Relaxed structures: In3AlP4

In In3AlP4, every Al atom was replaced by B, Ga or Au. Each began in the structure of In3AlP4, and the atoms and the lattice relaxed within its symmetry.

In3AlP4 (Pmmm), unstable to distortion according to a learned potential, relaxed in PBEsol (VASP):
{"group": "Pmmm", "cell": {"a": 3.679, "b": 3.836, "c": 11.258}, "sites": [["Al", "1a", 0, 0, 0], ["In", "1c", 0, 0, 0.5], ["In", "2r", 0, 0.5, 0.2743], ["P", "1f", 0.5, 0.5, 0], ["P", "1h", 0.5, 0.5, 0.5], ["P", "2s", 0.5, 0, 0.1538]]}

In3GaP4 (Pmmm), unstable to distortion according to a learned potential, relaxed in PBEsol (VASP):
{"group": "Pmmm", "cell": {"a": 3.787, "b": 3.805, "c": 11.066}, "sites": [["Ga", "1a", 0, 0, 0], ["In", "1c", 0, 0, 0.5], ["In", "2r", 0, 0.5, 0.2706], ["P", "1f", 0.5, 0.5, 0], ["P", "1h", 0.5, 0.5, 0.5], ["P", "2s", 0.5, 0, 0.1585]]}
